Relaxed structures: Ga6P2AsSb3

One point defect at a time was put into Ga6P2AsSb3: Ga vacancy (site 1 of 6); As-on-Ga antisite (site 5 of 6); Ga vacancy (site 6 of 6). The perfect cell has 24 atoms. Its lattice was held, and the atoms relaxed.

A neutral Ga vacancy (site 1 of 6) in Ga6P2AsSb3 (P1), 24-atom cell, relaxed in r2SCAN:
23
Lattice="-0.0027 4.1081 -6.7789 0.0004 4.1054 6.7773 10.6503 2.0505 0.002" pbc="T T T"
Sb 2.359 4.111 -5.895
Ga 6.128 6.173 -3.551
Ga 2.164 4.072 -3.243
P 1.071 2.056 -2.579
Sb 4.778 4.102 -2.568
As 8.376 6.115 -2.593
P 1.1 6.156 -2.506
Ga 1.169 2.056 -0.26
Ga 8.141 1.979 -0.149
Ga 1.044 6.155 -0.119
Ga 8.136 6.231 -0.142
Ga 4.901 4.106 0.084
Ga 4.907 8.209 0.121
P 5.971 2.065 0.837
Sb 9.422 4.105 0.839
P 5.969 6.146 0.84
Sb 2.369 4.105 0.887
Sb 9.359 8.21 1.159
Ga 6.131 6.126 3.237
Ga 2.156 4.135 3.541
Ga 9.467 4.11 3.512
As 8.393 6.23 4.168
Sb 4.762 4.096 4.253

A neutral Ga vacancy (site 1 of 6) in Ga6P2AsSb3 (P1), 24-atom cell, relaxed in PBEsol:
23
Lattice="0.0006 4.0922 -6.752 -0.0011 4.0917 6.7516 10.6246 2.0453 -0.0014" pbc="T T T"
Sb 2.347 4.108 -5.876
Ga 6.145 6.152 -3.531
Ga 2.135 4.052 -3.221
P 0.964 2.05 -2.625
Sb 4.752 4.084 -2.566
As 8.416 6.016 -2.613
P 1.09 6.137 -2.492
Ga 1.14 2.054 -0.297
Ga 8.135 1.948 -0.165
Ga 8.133 6.237 -0.161
Ga 1.02 6.134 -0.111
Ga 4.899 4.091 0.082
Ga 4.898 8.18 0.129
P 5.97 2.052 0.833
Sb 9.396 4.09 0.849
P 5.969 6.127 0.833
Sb 2.361 4.08 0.882
Sb 9.35 8.179 1.254
Ga 6.152 6.108 3.225
Ga 2.136 4.133 3.537
Ga 9.424 4.096 3.521
As 8.426 6.278 4.131
Sb 4.748 4.089 4.234

A neutral As-on-Ga antisite (site 5 of 6) in Ga6P2AsSb3 (P1), 24-atom cell, relaxed in r2SCAN:
24
Lattice="-0.0027 4.1081 -6.7789 0.0004 4.1054 6.7773 10.6503 2.0505 0.002" pbc="T T T"
Sb 2.454 4.114 -5.91
Ga 6.091 6.206 -3.56
As 2.157 4.116 -3.192
Ga 9.472 4.056 -3.25
Sb 4.863 4.125 -2.576
P 1.051 1.881 -2.507
As 8.34 6.158 -2.529
P 1.078 6.317 -2.496
Ga 1.151 2.008 -0.167
Ga 1.154 6.202 -0.147
Ga 8.144 6.151 -0.065
Ga 8.127 2.057 -0.049
Ga 4.907 4.111 0.075
Ga 4.957 8.217 0.095
P 5.959 2.071 0.838
Sb 2.379 4.102 0.794
P 5.967 6.15 0.824
Sb 9.419 4.102 0.89
Sb 9.405 8.212 0.882
Ga 6.034 6.125 3.207
Ga 2.181 4.102 3.443
Ga 9.501 4.132 3.54
Sb 4.731 4.102 4.224
As 8.255 6.14 4.261

A neutral As-on-Ga antisite (site 5 of 6) in Ga6P2AsSb3 (P1), 24-atom cell, relaxed in PBEsol:
24
Lattice="0.0006 4.0922 -6.752 -0.0011 4.0917 6.7516 10.6246 2.0453 -0.0014" pbc="T T T"
Sb 2.454 4.098 -5.878
Ga 6.076 6.189 -3.55
Ga 9.448 4.044 -3.24
As 2.152 4.1 -3.166
Sb 4.851 4.112 -2.571
P 1.054 1.886 -2.505
As 8.318 6.136 -2.522
P 1.084 6.287 -2.489
Ga 1.15 1.997 -0.168
Ga 8.104 2.051 -0.05
Ga 8.123 6.128 -0.066
Ga 1.153 6.184 -0.146
Ga 4.899 4.099 0.071
Ga 4.948 8.188 0.101
P 5.941 2.067 0.832
Sb 2.376 4.087 0.784
P 5.952 6.128 0.819
Sb 9.4 4.087 0.887
Sb 9.384 8.183 0.876
Ga 6.019 6.101 3.192
Ga 2.175 4.089 3.421
Ga 9.48 4.117 3.528
Sb 4.711 4.09 4.21
As 8.236 6.119 4.242

A neutral Ga vacancy (site 6 of 6) in Ga6P2AsSb3 (P1), 24-atom cell, relaxed in r2SCAN:
23
Lattice="-0.0027 4.1081 -6.7789 0.0004 4.1054 6.7773 10.6503 2.0505 0.002" pbc="T T T"
Ga 6.035 6.156 -3.532
Ga 2.148 4.13 -3.304
Ga 9.528 4.101 -3.292
P 1.13 2.056 -2.49
Sb 4.725 4.103 -2.53
P 1.137 6.163 -2.503
As 8.307 6.163 -2.544
Ga 1.228 2.053 -0.119
Ga 8.198 6.224 -0.068
Ga 8.158 1.97 -0.042
Ga 4.873 4.141 0.137
Ga 4.818 8.185 0.132
Sb 2.245 4.409 0.81
Sb 2.211 7.906 0.806
Sb 9.736 8.208 0.808
P 5.923 2.023 0.857
Sb 9.422 4.097 0.868
P 5.993 6.195 0.854
Ga 6.06 6.167 3.247
Ga 2.141 4.086 3.475
Ga 9.558 4.104 3.526
Sb 4.724 4.113 4.234
As 8.313 6.149 4.254

A neutral Ga vacancy (site 6 of 6) in Ga6P2AsSb3 (P1), 24-atom cell, relaxed in PBEsol:
23
Lattice="0.0006 4.0922 -6.752 -0.0011 4.0917 6.7516 10.6246 2.0453 -0.0014" pbc="T T T"
Ga 6.024 6.136 -3.522
Ga 2.132 4.126 -3.303
Ga 9.524 4.083 -3.297
P 1.142 2.049 -2.485
Sb 4.705 4.089 -2.524
As 8.296 6.134 -2.541
P 1.148 6.14 -2.404
Ga 1.232 2.051 -0.116
Ga 8.183 6.208 -0.068
Ga 8.141 1.955 -0.039
Ga 4.848 4.136 0.138
Ga 4.785 8.159 0.131
P 5.9 2.017 0.847
Sb 2.196 4.433 0.788
P 5.975 6.182 0.844
Sb 2.163 7.844 0.783
Sb 9.796 8.171 0.775
Sb 9.409 4.08 0.879
Ga 6.047 6.147 3.23
Ga 2.12 4.06 3.452
Ga 9.556 4.088 3.532
Sb 4.7 4.102 4.208
As 8.299 6.131 4.235
